Tetragonal Mo3Sn from first principles

Mo3Sn was derived from Ta3Sn (P4/mmm) by replacing Ta by Mo.

The geometry is from PBEsol (420 eV cutoff) under symmetry constraints. Values from the hybrid HSE06 follow a separate relaxation.

Computing times, on virtual CPUs of a shared AMD EPYC server
Method | k-points | One run
PBEsol | 8×8×9 | 19 s on 1 CPU
r2SCAN | 8×8×9 | 14 s on 1 CPU
HSE06 | 7×7×7 | 30 s on 2 CPUs
One run is the wall time to compute the 4-atom cell from scratch, at fixed geometry with those k-points, plus any analysis of its bands, orbitals and charges, which differs between methods.

PBEsol: This metal's shear constants change too much with the k-mesh or smearing to give. The plasma energy is the unscreened one, from the bands' slopes on the Fermi surface, which was sampled on a fine grid of its own, and not on the k-mesh. It is not the plasmon's energy, which is shifted by transitions between bands. Among metals that have been measured, Drude fits to optical data mostly come within 10% of such values for simple and noble metals. They are up to about 40% lower for transition metals and their compounds, and lower still for strongly correlated ones. The mean over directions is a root mean square. The product ρλ of resistivity and mean free path follows from the Fermi surface alone, which was sampled on a fine grid of its own, and not on the k-mesh. It assumes one mean free path λ for all electrons, and gives neither ρ nor λ by itself. The smaller it is, the less resistivity a thin film's or wire's surfaces add. As a guide to real films it is rough: among metals that have been measured, fits to resistivity against thickness match it for some, and are larger for most, at times tenfold. The mean over directions is a harmonic one. HSE06 tends to make a metal's bands too wide and its moments too large, so a GGA is often nearer to measurement.

The crystal is tetragonal, P4/mmm (No. 123), with a = 4.422 Å, c = 3.342 Å. Its sites are Sn 1c (1/2, 1/2, 0); Mo 1a (0, 0, 0), 2e (0, 1/2, 1/2).

Formation energy (eV/atom): PBEsol gives 0.257, HSE06 gives 0.310
Volume per atom (Å³): PBEsol gives 16.34, HSE06 gives 16.42
Drude plasma energy (mean over directions), in eV: PBEsol gives 5.83
Resistivity times mean free path, ρλ (mean over directions), in 10⁻¹⁶ Ω m²: PBEsol gives 6.8

It has no band gap in PBEsol, and the states at the Fermi level are mainly Mo d. It has none in HSE06 either. The machine-learned potential SevenNet-0 has no result, as it relaxes the parent to another structure.

A sample of this composition has been made, with a cell that fits Pm-3n (quoted by Killpatrick, 1964).

At 0 K, PBEsol finds it unstable, with imaginary vibration at the zone centre (down to 67i cm⁻¹). In PBEsol it is unstable against its elements.